Relaxed structures: TaMoN2

One point defect at a time was put into TaMoN2: N vacancy; Ta-on-Mo antisite; Ta vacancy. The perfect cell has 32 atoms. Its lattice was held, and the atoms relaxed.

A neutral N vacancy in TaMoN2 (P63/mmc), 32-atom cell, relaxed in r2SCAN (VASP):
{"group": "P3m1", "cell": {"a": 5.799, "c": 11.477}, "sites": [["Mo", "1b", "1/3", "2/3", 0.4997], ["Mo", "1b", "1/3", "2/3", 0.9986], ["Mo", "3d", 0.3136, 0.1568, 0.0004], ["Mo", "3d", 0.3459, 0.1729, 0.5022], ["N", "1a", 0, 0, 0.1301], ["N", "1c", "2/3", "1/3", 0.626], ["N", "1c", "2/3", "1/3", 0.877], ["N", "3d", 0.166, 0.3319, 0.6264], ["N", "3d", 0.1666, 0.3332, 0.8723], ["N", "3d", 0.5, 0, 0.3723], ["N", "3d", 0.5006, 0.0012, 0.1249], ["Ta", "1b", "1/3", "2/3", 0.2497], ["Ta", "1b", "1/3", "2/3", 0.75], ["Ta", "3d", 0.3329, 0.1665, 0.7509], ["Ta", "3d", 0.3359, 0.1679, 0.249]]}

A neutral N vacancy in TaMoN2 (P63/mmc), 32-atom cell, relaxed in PBE (VASP):
{"group": "P3m1", "cell": {"a": 5.819, "c": 11.505}, "sites": [["Mo", "1b", "1/3", "2/3", 0.4996], ["Mo", "1b", "1/3", "2/3", 0.9987], ["Mo", "3d", 0.3208, 0.1604, 0.0005], ["Mo", "3d", 0.3441, 0.1721, 0.5023], ["N", "1a", 0, 0, 0.1287], ["N", "1c", "2/3", "1/3", 0.6252], ["N", "1c", "2/3", "1/3", 0.8755], ["N", "3d", 0.0002, 0.5001, 0.373], ["N", "3d", 0.1659, 0.3318, 0.6258], ["N", "3d", 0.1668, 0.3336, 0.8729], ["N", "3d", 0.5004, 0.0008, 0.1252], ["Ta", "1b", "1/3", "2/3", 0.2497], ["Ta", "1b", "1/3", "2/3", 0.75], ["Ta", "3d", 0.3327, 0.1664, 0.7509], ["Ta", "3d", 0.3354, 0.1677, 0.2492]]}

A neutral Ta-on-Mo antisite in TaMoN2 (P63/mmc), 32-atom cell, relaxed in r2SCAN (VASP):
{"group": "P-3m1", "cell": {"a": 5.799, "c": 11.477}, "sites": [["Mo", "1a", 0, 0, 0], ["Mo", "3e", 0, 0.5, 0], ["Mo", "3f", 0, 0.5, 0.5], ["N", "2d", "1/3", "2/3", 0.6275], ["N", "2d", "1/3", "2/3", 0.8729], ["N", "6i", 0.1657, 0.3313, 0.3723], ["N", "6i", 0.1668, 0.3336, 0.1266], ["Ta", "1b", 0, 0, 0.5], ["Ta", "2c", 0, 0, 0.2485], ["Ta", "6i", 0.0007, 0.5003, 0.2495]]}

A neutral Ta-on-Mo antisite in TaMoN2 (P63/mmc), 32-atom cell, relaxed in PBE (VASP):
{"group": "P-3m1", "cell": {"a": 5.819, "c": 11.505}, "sites": [["Mo", "1a", 0, 0, 0], ["Mo", "3e", 0, 0.5, 0], ["Mo", "3f", 0, 0.5, 0.5], ["N", "2d", "1/3", "2/3", 0.6272], ["N", "2d", "1/3", "2/3", 0.8735], ["N", "6i", 0.166, 0.332, 0.3726], ["N", "6i", 0.1668, 0.3336, 0.1262], ["Ta", "1b", 0, 0, 0.5], ["Ta", "2c", 0, 0, 0.2485], ["Ta", "6i", 0.0007, 0.5003, 0.2494]]}

A neutral Ta vacancy in TaMoN2 (P63/mmc), 32-atom cell, relaxed in r2SCAN (VASP):
{"group": "Amm2", "cell": {"a": 11.477, "b": 5.799, "c": 10.044}, "sites": [["Mo", "4c", 0.251, 0, 0.5128], ["Mo", "4c", 0.2607, 0, 0.0159], ["Mo", "8f", 0.2505, 0.2467, 0.2366], ["N", "4c", 0.121, 0, 0.1649], ["N", "4c", 0.1221, 0, 0.6674], ["N", "4c", 0.3675, 0, 0.8282], ["N", "4c", 0.3786, 0, 0.3326], ["N", "8f", 0.1256, 0.2491, 0.4165], ["N", "8f", 0.3768, 0.2448, 0.584], ["Ta", "2a", 0, 0, 0.4982], ["Ta", "2a", 0, 0, 0.998], ["Ta", "2b", 0.5, 0, 0.5048], ["Ta", "4d", 0, 0.2491, 0.2512], ["Ta", "4e", 0.5, 0.2385, 0.7509]]}

A neutral Ta vacancy in TaMoN2 (P63/mmc), 32-atom cell, relaxed in PBE (VASP):
{"group": "Amm2", "cell": {"a": 11.505, "b": 5.819, "c": 10.079}, "sites": [["Mo", "4c", 0.2512, 0, 0.4906], ["Mo", "4c", 0.2609, 0, 0.9868], ["Mo", "8f", 0.2505, 0.2456, 0.7604], ["N", "4c", 0.1216, 0, 0.8353], ["N", "4c", 0.1229, 0, 0.3331], ["N", "4c", 0.3677, 0, 0.1715], ["N", "4c", 0.3788, 0, 0.6667], ["N", "8f", 0.1248, 0.2491, 0.5838], ["N", "8f", 0.3756, 0.2451, 0.4155], ["Ta", "2a", 0, 0, 0.0021], ["Ta", "2a", 0, 0, 0.5018], ["Ta", "2b", 0.5, 0, 0.4948], ["Ta", "4d", 0, 0.2493, 0.7493], ["Ta", "4e", 0.5, 0.2392, 0.2493]]}
